K2CdH4 (I4/mmm)

K2CdH4 was modelled from K2MgH4 (I4/mmm) by replacing Mg by Cd.

Method
PBEsol: plane-wave DFT (VASP), gave the structure
G0W0@PBEsol: many-body GW (VASP), at the PBEsol geometry
SevenNet-0: machine-learned potential, relaxed for itself
LAK: meta-GGA DFT (VASP), relaxed for itself

Computing times, on virtual CPUs of a shared Intel Xeon server
Method | k-points | One run
PBEsol (VASP) | 7×7×7 | not given
LAK (VASP) | 7×7×7 | not given
HSE06@PBE (GPAW) | 4×4×4 | 3.3 min on 2 CPUs
G0W0@PBEsol (VASP) | 3×3×3 | not given
SevenNet-0 | n/a | under 1 s on 1 CPU
One run is the wall time to compute the 7-atom cell from scratch, at fixed geometry with those k-points, plus any analysis of its bands, orbitals and charges, which differs between methods.

The G0W0@PBEsol k-mesh misses a band edge, which was reached by a step of 0.09 eV along the PBEsol bands.

Properties
Property | Method and value
Band gap (eV) | PBEsol gives 1.02, G0W0@PBEsol gives 2.36, LAK gives 1.94
Formation energy (eV/atom) | PBEsol gives −0.130, SevenNet-0 gives −0.125, LAK gives −0.215
Volume per atom (Å³) | PBEsol gives 15.97, SevenNet-0 gives 16.43, LAK gives 16.78
Mean static permittivity | PBEsol gives 13.6
Bulk modulus (GPa) | PBEsol gives 25, SevenNet-0 gives 21
Harmonic-mean electron mass (m_e) | PBEsol gives 0.366, LAK gives 0.425
Long-wavelength refractive index | PBEsol gives 2.15
Shear modulus (GPa) | PBEsol gives 16, SevenNet-0 gives 13
Debye temperature from elasticity (K) | PBEsol gives 310, SevenNet-0 gives 276

In PBEsol the gap is indirect; the valence edge is mainly H s.

Stability
At 0 K, PBEsol finds no imaginary vibration at the zone centre, though SevenNet-0 finds it unstable, with imaginary vibration at the zone centre (down to 299i cm⁻¹).

Structure
The crystal is tetragonal (I4/mmm). Its primitive cell in POSCAR format:
K2CdH4
1.0
0 -4.0738 0
-4.0738 0 0
2.0369 2.0369 -6.7369
H Cd K
4 1 2
Direct
0.5 0 0
0 0.5 0
0.1497 0.1497 0.2993
0.8503 0.8503 0.7007
0 0 0
0.3585 0.3585 0.717
0.6415 0.6415 0.283

Cd has 6 H at 2.02 to 2.04 Å.